Relaxed structures: KNO2

In KNO2, every K atom was replaced by Li or Na. Each began in the structure of KNO2, and the atoms and the lattice relaxed within its symmetry.

KNO2 (Cm), relaxed in PBEsol (VASP):
{"group": "Cm", "cell": {"a": 7.438, "b": 5.793, "c": 4.071, "beta": 122.83}, "sites": [["K", "2a", 0.486, 0.5, 0.979], ["N", "2a", 0.0211, 0.5, 0.5161], ["O", "4b", 0.4123, 0.1846, 0.4056]]}
